Relaxed structures: WMoTa2S8

Biaxial strain was applied to WMoTa2S8 in the (0001) plane. Positive strain is tensile. The atoms and the rest of the lattice relaxed, so that the only stress is the imposed one.

WMoTa2S8 (P3m1), relaxed in PBE+D3(BJ) (VASP):
{"group": "P3m1", "cell": {"a": 3.227, "c": 24.052}, "sites": [["Mo", "1a", 0, 0, 0.1255], ["S", "1a", 0, 0, 0.3099], ["S", "1a", 0, 0, 0.4385], ["S", "1a", 0, 0, 0.8096], ["S", "1a", 0, 0, 0.942], ["S", "1c", "2/3", "1/3", 0.0615], ["S", "1c", "2/3", "1/3", 0.1894], ["S", "1c", "2/3", "1/3", 0.5584], ["S", "1c", "2/3", "1/3", 0.6907], ["Ta", "1a", 0, 0, 0.6247], ["Ta", "1c", "2/3", "1/3", 0.8757], ["W", "1c", "2/3", "1/3", 0.3742]]}

WMoTa2S8 (P3m1), -0.5% biaxial strain in the (0001) plane, relaxed in PBE+D3(BJ) (VASP):
{"group": "P3m1", "cell": {"a": 3.211, "c": 24.081}, "sites": [["Mo", "1a", 0, 0, 0.1254], ["S", "1a", 0, 0, 0.3097], ["S", "1a", 0, 0, 0.4387], ["S", "1a", 0, 0, 0.8095], ["S", "1a", 0, 0, 0.9421], ["S", "1c", "2/3", "1/3", 0.0613], ["S", "1c", "2/3", "1/3", 0.1895], ["S", "1c", "2/3", "1/3", 0.5583], ["S", "1c", "2/3", "1/3", 0.6909], ["Ta", "1a", 0, 0, 0.6247], ["Ta", "1c", "2/3", "1/3", 0.8757], ["W", "1c", "2/3", "1/3", 0.3742]]}

WMoTa2S8 (P3m1), -1% biaxial strain in the (0001) plane, relaxed in PBE+D3(BJ) (VASP):
{"group": "P3m1", "cell": {"a": 3.195, "c": 24.11}, "sites": [["Mo", "1a", 0, 0, 0.1254], ["S", "1a", 0, 0, 0.3096], ["S", "1a", 0, 0, 0.4389], ["S", "1a", 0, 0, 0.8093], ["S", "1a", 0, 0, 0.9422], ["S", "1c", "2/3", "1/3", 0.0611], ["S", "1c", "2/3", "1/3", 0.1896], ["S", "1c", "2/3", "1/3", 0.5581], ["S", "1c", "2/3", "1/3", 0.6911], ["Ta", "1a", 0, 0, 0.6247], ["Ta", "1c", "2/3", "1/3", 0.8757], ["W", "1c", "2/3", "1/3", 0.3742]]}

WMoTa2S8 (P3m1), -1.5% biaxial strain in the (0001) plane, relaxed in PBE+D3(BJ) (VASP):
{"group": "P3m1", "cell": {"a": 3.179, "c": 24.133}, "sites": [["Mo", "1a", 0, 0, 0.1254], ["S", "1a", 0, 0, 0.3095], ["S", "1a", 0, 0, 0.4391], ["S", "1a", 0, 0, 0.8091], ["S", "1a", 0, 0, 0.9424], ["S", "1c", "2/3", "1/3", 0.0609], ["S", "1c", "2/3", "1/3", 0.1897], ["S", "1c", "2/3", "1/3", 0.558], ["S", "1c", "2/3", "1/3", 0.6913], ["Ta", "1a", 0, 0, 0.6247], ["Ta", "1c", "2/3", "1/3", 0.8757], ["W", "1c", "2/3", "1/3", 0.3743]]}

WMoTa2S8 (P3m1), -1.5% biaxial strain in the (0001) plane, other dimensions held, relaxed in PBE+D3(BJ) (VASP):
{"group": "P3m1", "cell": {"a": 3.179, "c": 24.048}, "sites": [["Mo", "1a", 0, 0, 0.1254], ["S", "1a", 0, 0, 0.3092], ["S", "1a", 0, 0, 0.4393], ["S", "1a", 0, 0, 0.8088], ["S", "1a", 0, 0, 0.9425], ["S", "1c", "2/3", "1/3", 0.0608], ["S", "1c", "2/3", "1/3", 0.1899], ["S", "1c", "2/3", "1/3", 0.5579], ["S", "1c", "2/3", "1/3", 0.6916], ["Ta", "1a", 0, 0, 0.6248], ["Ta", "1c", "2/3", "1/3", 0.8756], ["W", "1c", "2/3", "1/3", 0.3743]]}
